Relaxed structures: InSbSe2Te

In InSbSe2Te, every In atom was replaced by Al, Ga or Bi. Each began in the structure of InSbSe2Te, and the atoms and the lattice relaxed within its symmetry.

InSbSe2Te (P3m1), relaxed in rev-vdW-DF2 (VASP):
{"group": "P3m1", "cell": {"a": 4.093, "c": 9.764}, "sites": [["In", "1a", 0, 0, 0.1942], ["Sb", "1c", "2/3", "1/3", 0.8207], ["Se", "1b", "1/3", "2/3", 0.0147], ["Se", "1c", "2/3", "1/3", 0.3331], ["Te", "1a", 0, 0, 0.6374]]}

InSbSe2Te (P3m1), relaxed in LDA (GPAW):
{"group": "P3m1", "cell": {"a": 4.011, "c": 9.484}, "sites": [["In", "1a", 0, 0, 0.1951], ["Sb", "1c", "2/3", "1/3", 0.8195], ["Se", "1b", "1/3", "2/3", 0.0154], ["Se", "1c", "2/3", "1/3", 0.3362], ["Te", "1a", 0, 0, 0.6338]]}

InSbSe2Te (P3m1), relaxed in vdW-DF3-opt2 (Quantum ESPRESSO):
{"group": "P3m1", "cell": {"a": 4.083, "c": 9.769}, "sites": [["In", "1c", "2/3", "1/3", 0.8064], ["Sb", "1b", "1/3", "2/3", 0.1787], ["Se", "1a", 0, 0, 0.9848], ["Se", "1b", "1/3", "2/3", 0.6695], ["Te", "1c", "2/3", "1/3", 0.3607]]}

InSbSe2Te (P3m1), relaxed in r2SCAN+rVV10 (VASP):
{"group": "P3m1", "cell": {"a": 4.072, "c": 9.831}, "sites": [["In", "1a", 0, 0, 0.1923], ["Sb", "1c", "2/3", "1/3", 0.8225], ["Se", "1b", "1/3", "2/3", 0.0156], ["Se", "1c", "2/3", "1/3", 0.3269], ["Te", "1a", 0, 0, 0.6427]]}

InSbSe2Te (P3m1), relaxed in HSE06+D3(BJ) (VASP):
{"group": "P3m1", "cell": {"a": 4.002, "c": 9.507}, "sites": [["In", "1c", "2/3", "1/3", 0.8052], ["Sb", "1b", "1/3", "2/3", 0.1808], ["Se", "1a", 0, 0, 0.9843], ["Se", "1b", "1/3", "2/3", 0.665], ["Te", "1c", "2/3", "1/3", 0.3647]]}

AlSbSe2Te (P3m1), relaxed in rev-vdW-DF2 (VASP):
{"group": "P3m1", "cell": {"a": 3.908, "c": 9.756}, "sites": [["Al", "1a", 0, 0, 0.1935], ["Sb", "1c", "2/3", "1/3", 0.8214], ["Se", "1b", "1/3", "2/3", 0.0348], ["Se", "1c", "2/3", "1/3", 0.3195], ["Te", "1a", 0, 0, 0.6308]]}

AlSbSe2Te (P3m1), relaxed in vdW-DF3-opt2 (Quantum ESPRESSO):
{"group": "P3m1", "cell": {"a": 3.905, "c": 9.751}, "sites": [["Al", "1c", "2/3", "1/3", 0.8067], ["Sb", "1b", "1/3", "2/3", 0.1785], ["Se", "1a", 0, 0, 0.9655], ["Se", "1b", "1/3", "2/3", 0.6816], ["Te", "1c", "2/3", "1/3", 0.3677]]}

AlSbSe2Te (P3m1), relaxed in r2SCAN+rVV10 (VASP):
{"group": "P3m1", "cell": {"a": 3.896, "c": 9.804}, "sites": [["Al", "1a", 0, 0, 0.1921], ["Sb", "1c", "2/3", "1/3", 0.8232], ["Se", "1b", "1/3", "2/3", 0.0342], ["Se", "1c", "2/3", "1/3", 0.3146], ["Te", "1a", 0, 0, 0.636]]}

AlSbSe2Te (P3m1), relaxed in HSE06+D3(BJ) (VASP):
{"group": "P3m1", "cell": {"a": 3.821, "c": 9.473}, "sites": [["Al", "1a", 0, 0, 0.1945], ["Sb", "1c", "2/3", "1/3", 0.8198], ["Se", "1b", "1/3", "2/3", 0.0354], ["Se", "1c", "2/3", "1/3", 0.3229], ["Te", "1a", 0, 0, 0.6274]]}

AlSbSe2Te (P3m1), relaxed in LDA (SIESTA):
{"group": "P3m1", "cell": {"a": 3.883, "c": 9.59}, "sites": [["Al", "1c", "2/3", "1/3", 0.8054], ["Sb", "1b", "1/3", "2/3", 0.1804], ["Se", "1a", 0, 0, 0.9639], ["Se", "1b", "1/3", "2/3", 0.677], ["Te", "1c", "2/3", "1/3", 0.3732]]}

GaSbSe2Te (P3m1), relaxed in r2SCAN+D3(BJ) (VASP):
{"group": "P3m1", "cell": {"a": 3.926, "c": 9.695}, "sites": [["Ga", "1a", 0, 0, 0.1937], ["Sb", "1c", "2/3", "1/3", 0.8262], ["Se", "1b", "1/3", "2/3", 0.0249], ["Se", "1c", "2/3", "1/3", 0.3173], ["Te", "1a", 0, 0, 0.6379]]}

GaSbSe2Te (P3m1), relaxed in rev-vdW-DF2 (VASP):
{"group": "P3m1", "cell": {"a": 3.958, "c": 9.655}, "sites": [["Ga", "1c", "2/3", "1/3", 0.8041], ["Sb", "1b", "1/3", "2/3", 0.1757], ["Se", "1a", 0, 0, 0.9759], ["Se", "1b", "1/3", "2/3", 0.6767], ["Te", "1c", "2/3", "1/3", 0.3677]]}

GaSbSe2Te (P3m1), relaxed in vdW-DF3-opt2 (Quantum ESPRESSO):
{"group": "P3m1", "cell": {"a": 3.95, "c": 9.658}, "sites": [["Ga", "1c", "2/3", "1/3", 0.8045], ["Sb", "1b", "1/3", "2/3", 0.175], ["Se", "1a", 0, 0, 0.976], ["Se", "1b", "1/3", "2/3", 0.6788], ["Te", "1c", "2/3", "1/3", 0.3657]]}

GaSbSe2Te (P3m1), relaxed in r2SCAN+rVV10 (VASP):
{"group": "P3m1", "cell": {"a": 3.935, "c": 9.734}, "sites": [["Ga", "1a", 0, 0, 0.1935], ["Sb", "1c", "2/3", "1/3", 0.8265], ["Se", "1b", "1/3", "2/3", 0.0249], ["Se", "1c", "2/3", "1/3", 0.3167], ["Te", "1a", 0, 0, 0.6384]]}

GaSbSe2Te (P3m1), relaxed in HSE06+D3(BJ) (VASP):
{"group": "P3m1", "cell": {"a": 3.864, "c": 9.406}, "sites": [["Ga", "1a", 0, 0, 0.1961], ["Sb", "1c", "2/3", "1/3", 0.8226], ["Se", "1b", "1/3", "2/3", 0.0265], ["Se", "1c", "2/3", "1/3", 0.3249], ["Te", "1a", 0, 0, 0.6298]]}

GaSbSe2Te (P3m1), relaxed in LDA (SIESTA):
{"group": "P3m1", "cell": {"a": 3.927, "c": 9.484}, "sites": [["Ga", "1c", "2/3", "1/3", 0.8031], ["Sb", "1b", "1/3", "2/3", 0.1779], ["Se", "1a", 0, 0, 0.9738], ["Se", "1b", "1/3", "2/3", 0.673], ["Te", "1c", "2/3", "1/3", 0.3722]]}

BiSbSe2Te (P3m1), relaxed in rev-vdW-DF2 (VASP):
{"group": "P3m1", "cell": {"a": 4.182, "c": 10.085}, "sites": [["Bi", "1a", 0, 0, 0.1898], ["Sb", "1c", "2/3", "1/3", 0.8189], ["Se", "1b", "1/3", "2/3", 0.0009], ["Se", "1c", "2/3", "1/3", 0.3466], ["Te", "1a", 0, 0, 0.6437]]}

BiSbSe2Te (P3m1), relaxed in LDA (GPAW):
{"group": "P3m1", "cell": {"a": 4.107, "c": 9.801}, "sites": [["Bi", "1a", 0, 0, 0.1909], ["Sb", "1c", "2/3", "1/3", 0.8177], ["Se", "1b", "1/3", "2/3", 0.0004], ["Se", "1c", "2/3", "1/3", 0.3507], ["Te", "1a", 0, 0, 0.6403]]}

BiSbSe2Te (P3m1), relaxed in vdW-DF3-opt2 (Quantum ESPRESSO):
{"group": "P3m1", "cell": {"a": 4.177, "c": 10.079}, "sites": [["Bi", "1a", 0, 0, 0.1894], ["Sb", "1c", "2/3", "1/3", 0.8192], ["Se", "1b", "1/3", "2/3", 0.0014], ["Se", "1c", "2/3", "1/3", 0.3449], ["Te", "1a", 0, 0, 0.6451]]}

BiSbSe2Te (P3m1), relaxed in r2SCAN+rVV10 (VASP):
{"group": "P3m1", "cell": {"a": 4.166, "c": 10.147}, "sites": [["Bi", "1a", 0, 0, 0.1884], ["Sb", "1c", "2/3", "1/3", 0.8202], ["Se", "1b", "1/3", "2/3", 0.0012], ["Se", "1c", "2/3", "1/3", 0.3419], ["Te", "1a", 0, 0, 0.6482]]}

BiSbSe2Te (P3m1), relaxed in HSE06+D3(BJ) (VASP):
{"group": "P3m1", "cell": {"a": 4.088, "c": 9.82}, "sites": [["Bi", "1c", "2/3", "1/3", 0.8089], ["Sb", "1b", "1/3", "2/3", 0.1828], ["Se", "1a", 0, 0, 0.9994], ["Se", "1b", "1/3", "2/3", 0.6499], ["Te", "1c", "2/3", "1/3", 0.3589]]}

BiSbSe2Te (P3m1), held on the lattice of InSbSe2Te, relaxed in r2SCAN+D3(BJ) (VASP):
{"group": "P3m1", "cell": {"a": 4.065, "c": 9.812}, "sites": [["Bi", "1a", 0, 0, 0.1925], ["Sb", "1c", "2/3", "1/3", 0.8155], ["Se", "1b", "1/3", "2/3", 0.0011], ["Se", "1c", "2/3", "1/3", 0.354], ["Te", "1a", 0, 0, 0.6368]]}

BiSbSe2Te (P3m1), held on the lattice of InSbSe2Te, relaxed in rev-vdW-DF2 (VASP):
{"group": "P3m1", "cell": {"a": 4.093, "c": 9.764}, "sites": [["Bi", "1c", "2/3", "1/3", 0.8064], ["Sb", "1b", "1/3", "2/3", 0.1855], ["Se", "1a", 0, 0, 0.999], ["Se", "1b", "1/3", "2/3", 0.6416], ["Te", "1c", "2/3", "1/3", 0.3675]]}

BiSbSe2Te (P3m1), held on the lattice of InSbSe2Te, relaxed in vdW-DF3-opt2 (Quantum ESPRESSO):
{"group": "P3m1", "cell": {"a": 4.083, "c": 9.769}, "sites": [["Bi", "1c", "2/3", "1/3", 0.8067], ["Sb", "1b", "1/3", "2/3", 0.1854], ["Se", "1a", 0, 0, 0.9986], ["Se", "1b", "1/3", "2/3", 0.643], ["Te", "1c", "2/3", "1/3", 0.3663]]}

BiSbSe2Te (P3m1), held on the lattice of InSbSe2Te, relaxed in r2SCAN+rVV10 (VASP):
{"group": "P3m1", "cell": {"a": 4.072, "c": 9.831}, "sites": [["Bi", "1c", "2/3", "1/3", 0.8076], ["Sb", "1b", "1/3", "2/3", 0.1844], ["Se", "1a", 0, 0, 0.9988], ["Se", "1b", "1/3", "2/3", 0.6461], ["Te", "1c", "2/3", "1/3", 0.3631]]}

BiSbSe2Te (P3m1), held on the lattice of InSbSe2Te, relaxed in HSE06+D3(BJ) (VASP):
{"group": "P3m1", "cell": {"a": 4.002, "c": 9.508}, "sites": [["Bi", "1c", "2/3", "1/3", 0.8059], ["Sb", "1b", "1/3", "2/3", 0.1865], ["Se", "1a", 0, 0, 0.9995], ["Se", "1b", "1/3", "2/3", 0.6392], ["Te", "1c", "2/3", "1/3", 0.369]]}

BiSbSe2Te (P3m1), held on the lattice of InSbSe2Te, relaxed in LDA (SIESTA):
{"group": "P3m1", "cell": {"a": 4.056, "c": 9.575}, "sites": [["Bi", "1a", 0, 0, 0.1941], ["Sb", "1c", "2/3", "1/3", 0.8129], ["Se", "1b", "1/3", "2/3", 0.0015], ["Se", "1c", "2/3", "1/3", 0.3626], ["Te", "1a", 0, 0, 0.6289]]}
